Relaxed structures: BaHfAs2O8

In BaHfAs2O8, every Hf atom was replaced by Ti or Zr. Each began in the structure of BaHfAs2O8, and the atoms and the lattice relaxed within its symmetry.

BaHfAs2O8 (P-3), relaxed in rMS-RPBEl (VASP):
{"group": "P-3", "cell": {"a": 5.409, "c": 7.878}, "sites": [["As", "2d", "1/3", "2/3", 0.2645], ["Ba", "1a", 0, 0, 0], ["Hf", "1b", 0, 0, 0.5], ["O", "2d", "1/3", "2/3", 0.0507], ["O", "6g", 0.0877, 0.3322, 0.3367]]}

BaTiAs2O8 (P-3), relaxed in rMS-RPBEl (VASP):
{"group": "P-3", "cell": {"a": 5.221, "c": 7.876}, "sites": [["As", "2d", "1/3", "2/3", 0.2815], ["Ba", "1a", 0, 0, 0], ["O", "2d", "1/3", "2/3", 0.067], ["O", "6g", 0.0591, 0.3236, 0.3483], ["Ti", "1b", 0, 0, 0.5]]}

BaZrAs2O8 (P-3), relaxed in HSE06 (VASP) (doubtful: two programs disagree under PBEsol):
{"group": "P-3", "cell": {"a": 5.425, "c": 7.633}, "sites": [["As", "2d", "1/3", "2/3", 0.2531], ["Ba", "1a", 0, 0, 0], ["O", "2d", "1/3", "2/3", 0.0362], ["O", "6g", 0.1101, 0.335, 0.3296], ["Zr", "1b", 0, 0, 0.5]]}

BaZrAs2O8 (P-3), relaxed in r2SCAN (VASP) (doubtful: two programs disagree under PBEsol):
{"group": "P-3", "cell": {"a": 5.325, "c": 7.677}, "sites": [["As", "2d", "1/3", "2/3", 0.2545], ["Ba", "1a", 0, 0, 0], ["O", "2d", "1/3", "2/3", 0.0377], ["O", "6g", 0.0802, 0.3352, 0.3301], ["Zr", "1b", 0, 0, 0.5]]}

BaZrAs2O8 (P-3), relaxed in rMS-RPBEl (VASP):
{"group": "P-3", "cell": {"a": 5.472, "c": 7.845}, "sites": [["As", "2d", "1/3", "2/3", 0.2592], ["Ba", "1a", 0, 0, 0], ["O", "2d", "1/3", "2/3", 0.0447], ["O", "6g", 0.0983, 0.3338, 0.333], ["Zr", "1b", 0, 0, 0.5]]}
